Relaxed structures: TiFe2Sn

Films of TiFe2Sn with (110) faces were cut to different thicknesses. Each has the bulk's composition, and bare surfaces. The in-plane lattice was held at the bulk's, and all atoms relaxed.

TiFe2Sn (Fm-3m), relaxed in PBE (CP2K):
{"group": "Fm-3m", "cell": {"a": 6.068}, "sites": [["Fe", "8c", 0.25, 0.25, 0.25], ["Sn", "4b", 0, 0, 0.5], ["Ti", "4a", 0, 0, 0]]}

The (110) surface of TiFe2Sn (Fm-3m), 4.2 Å film, relaxed in PBE (CP2K) (doubtful):
8
Lattice="4.2905 0 0 0 6.0677 0 0 0 15.1067" pbc="T T F"
Sn 2.145 0 6.055
Ti 2.145 3.034 6.542
Fe 0 1.38 6.804
Fe 0 4.687 6.804
Fe 2.145 1.653 8.303
Fe 2.145 4.414 8.303
Ti 0 0 8.565
Sn 0 3.034 9.052

The (110) surface of TiFe2Sn (Fm-3m), 6.3 Å film, relaxed in PBE (CP2K) (doubtful):
12
Lattice="4.2905 0 0 0 6.0677 0 0 0 17.2133" pbc="T T F"
Sn 2.145 0 6.151
Fe 0 1.434 6.607
Ti 2.145 3.034 6.58
Fe 0 4.634 6.607
Ti 0 0 8.607
Fe 2.145 1.493 8.607
Sn 0 3.034 8.607
Fe 2.145 4.574 8.607
Fe 0 1.434 10.606
Ti 2.145 3.034 10.634
Fe 0 4.634 10.606
Sn 2.145 0 11.062

The (110) surface of TiFe2Sn (Fm-3m), 8.4 Å film, relaxed in PBE (CP2K) (doubtful):
16
Lattice="4.2905 0 0 0 6.0677 0 0 0 19.32" pbc="T T F"
Sn 2.145 0 6.101
Ti 2.145 3.034 6.538
Fe 0 1.428 6.62
Fe 0 4.64 6.62
Fe 2.145 1.515 8.492
Fe 2.145 4.553 8.492
Ti 0 0 8.554
Sn 0 3.034 8.661
Sn 2.145 0 10.659
Fe 0 1.519 10.828
Ti 2.145 3.034 10.766
Fe 0 4.549 10.828
Fe 2.145 1.606 12.7
Fe 2.145 4.461 12.7
Ti 0 0 12.782
Sn 0 3.034 13.219
